Relaxed structures: SnGe2SeTe2

In SnGe2SeTe2, every Sn atom was replaced by Fe or Pb. Each began in the structure of SnGe2SeTe2, and the atoms and the lattice relaxed within its symmetry.

SnGe2SeTe2 (P3m1), relaxed in PBEsol (VASP):
{"group": "P3m1", "cell": {"a": 4.176, "c": 10.434}, "sites": [["Ge", "1b", "1/3", "2/3", 0.3393], ["Ge", "1c", "2/3", "1/3", 0.0078], ["Se", "1b", "1/3", "2/3", 0.8399], ["Sn", "1a", 0, 0, 0.6946], ["Te", "1a", 0, 0, 0.1543], ["Te", "1c", "2/3", "1/3", 0.4851]]}

SnGe2SeTe2 (P3m1), relaxed in r2SCAN (GPAW):
{"group": "P3m1", "cell": {"a": 4.192, "c": 10.995}, "sites": [["Ge", "1a", 0, 0, 0.9829], ["Ge", "1c", "2/3", "1/3", 0.6531], ["Se", "1c", "2/3", "1/3", 0.1704], ["Sn", "1b", "1/3", "2/3", 0.3011], ["Te", "1a", 0, 0, 0.5211], ["Te", "1b", "1/3", "2/3", 0.8505]]}

FeGe2SeTe2 (P3m1), spin-polarized, not the ground state, unstable to distortion according to a learned potential, relaxed in LDA (GPAW) (doubtful):
{"group": "P3m1", "cell": {"a": 3.873, "c": 9.554}, "sites": [["Fe", "1a", 0, 0, 0.6916], ["Ge", "1b", "1/3", "2/3", 0.3475], ["Ge", "1c", "2/3", "1/3", 0.9734], ["Se", "1b", "1/3", "2/3", 0.801], ["Te", "1a", 0, 0, 0.163], ["Te", "1c", "2/3", "1/3", 0.5445]]}

FeGe2SeTe2 (P3m1), spin-polarized, not the ground state, unstable to distortion according to a learned potential, relaxed in r2SCAN (GPAW):
{"group": "P3m1", "cell": {"a": 4.054, "c": 9.971}, "sites": [["Fe", "1b", "1/3", "2/3", 0.3082], ["Ge", "1a", 0, 0, 0.0083], ["Ge", "1c", "2/3", "1/3", 0.6531], ["Se", "1c", "2/3", "1/3", 0.1861], ["Te", "1a", 0, 0, 0.4825], ["Te", "1b", "1/3", "2/3", 0.8409]]}

PbGe2SeTe2 (P3m1), relaxed in LDA (GPAW):
{"group": "P3m1", "cell": {"a": 4.161, "c": 10.408}, "sites": [["Ge", "1a", 0, 0, 0.9916], ["Ge", "1c", "2/3", "1/3", 0.6669], ["Pb", "1b", "1/3", "2/3", 0.3061], ["Se", "1c", "2/3", "1/3", 0.1494], ["Te", "1a", 0, 0, 0.521], ["Te", "1b", "1/3", "2/3", 0.844]]}

PbGe2SeTe2 (P3m1), relaxed in r2SCAN (GPAW):
{"group": "P3m1", "cell": {"a": 4.227, "c": 11.083}, "sites": [["Ge", "1b", "1/3", "2/3", 0.3402], ["Ge", "1c", "2/3", "1/3", 0.018], ["Pb", "1a", 0, 0, 0.7018], ["Se", "1b", "1/3", "2/3", 0.8405], ["Te", "1a", 0, 0, 0.1497], ["Te", "1c", "2/3", "1/3", 0.4708]]}
